Relaxed structures: Ti5In4

The outermost plane of In on both faces of a (110) film of Ti5In4 was replaced by Al, Sn or Pb. The film has 9 atoms in its cell. They relaxed, at the in-plane lattice that an earlier step gave it.

A (110) film of Ti5In4, about 7 Å thick, relaxed in PBEsol:
9
Lattice="7.3216 0 0 -0.7313 3.1896 0 0 0 17.8908" pbc="T T F"
In 0 0 6.281
Ti 4.58 1.05 6.626
Ti 2.01 2.139 6.626
In 2.291 0.525 8.945
Ti -0.366 1.595 8.945
In 4.299 2.664 8.945
Ti 4.58 1.05 11.265
Ti 2.01 2.139 11.265
In 0 0 11.61

A (110) film of Ti5In4, about 7 Å thick, with Al for the outermost In, spin-polarized, relaxed in PBEsol:
9
Lattice="7.3216 0 0 -0.7313 3.1896 0 0 0 18.3287" pbc="T T F"
Al 0 0 6.781
Ti 4.63 1.062 6.844
Ti 1.96 2.128 6.844
In 2.291 0.525 9.164
Ti -0.366 1.595 9.164
In 4.299 2.664 9.164
Al 0 0 11.547
Ti 4.63 1.062 11.485
Ti 1.96 2.128 11.485

A (110) film of Ti5In4, about 7 Å thick, with Sn for the outermost In, relaxed in PBEsol:
9
Lattice="7.3216 0 0 -0.7313 3.1896 0 0 0 18.3287" pbc="T T F"
Sn 0 0 6.512
Ti 4.62 1.059 6.857
Ti 1.971 2.13 6.857
In 2.303 0.528 9.164
Ti -0.366 1.595 9.164
In 4.288 2.662 9.164
Ti 4.62 1.059 11.472
Ti 1.971 2.13 11.472
Sn 0 0 11.817

A (110) film of Ti5In4, about 7 Å thick, with Pb for the outermost In, relaxed in PBEsol:
9
Lattice="7.3216 0 0 -0.7313 3.1896 0 0 0 18.3287" pbc="T T F"
Pb 0 0 6.329
Ti 4.595 1.053 6.861
Ti 1.995 2.136 6.861
In 2.295 0.526 9.164
Ti -0.366 1.595 9.164
In 4.296 2.664 9.164
Ti 4.595 1.053 11.467
Ti 1.995 2.136 11.467
Pb 0 0 12
